Relaxed structures: Ge

In pure Ge, one Ge atom in 32 (site 1 of 2) was replaced by Ga, In or Sb. All runs used one cell of 32 atoms, in which the atoms and the lattice relaxed.

Ga substituting for Ge (site 1 of 2) in Ge (P63/mmc), 1 in 32, relaxed in PBEsol (GPAW):
{"group": "P3m1", "cell": {"a": 8.015, "c": 13.179}, "sites": [["Ga", "1a", 0, 0, 0.4078], ["Ge", "1a", 0, 0, 0.0937], ["Ge", "1a", 0, 0, 0.5917], ["Ge", "1a", 0, 0, 0.9074], ["Ge", "1b", "1/3", "2/3", 0.6553], ["Ge", "1b", "1/3", "2/3", 0.8435], ["Ge", "1c", "2/3", "1/3", 0.1569], ["Ge", "1c", "2/3", "1/3", 0.3451], ["Ge", "3d", 0.0001, 0.5, 0.0928], ["Ge", "3d", 0.0035, 0.5018, 0.4057], ["Ge", "3d", 0.1647, 0.3295, 0.344], ["Ge", "3d", 0.1675, 0.3349, 0.1572], ["Ge", "3d", 0.3317, 0.1658, 0.6565], ["Ge", "3d", 0.334, 0.167, 0.8439], ["Ge", "3d", 0.5, 0, 0.9072], ["Ge", "3d", 0.5005, 0.0009, 0.5923]]}

In substituting for Ge (site 1 of 2) in Ge (P63/mmc), 1 in 32, relaxed in PBEsol (GPAW):
{"group": "P3m1", "cell": {"a": 8.05, "c": 13.253}, "sites": [["Ge", "1a", 0, 0, 0.0939], ["Ge", "1a", 0, 0, 0.6017], ["Ge", "1a", 0, 0, 0.9073], ["Ge", "1b", "1/3", "2/3", 0.6556], ["Ge", "1b", "1/3", "2/3", 0.8438], ["Ge", "1c", "2/3", "1/3", 0.1557], ["Ge", "1c", "2/3", "1/3", 0.3437], ["Ge", "3d", 0.0001, 0.5, 0.907], ["Ge", "3d", 0.0021, 0.5011, 0.4062], ["Ge", "3d", 0.1685, 0.337, 0.1548], ["Ge", "3d", 0.1711, 0.3422, 0.34], ["Ge", "3d", 0.3345, 0.1673, 0.6585], ["Ge", "3d", 0.3351, 0.1675, 0.8452], ["Ge", "3d", 0.5002, 0.0003, 0.593], ["Ge", "3d", 0.5003, 0.0006, 0.0915], ["In", "1a", 0, 0, 0.4099]]}
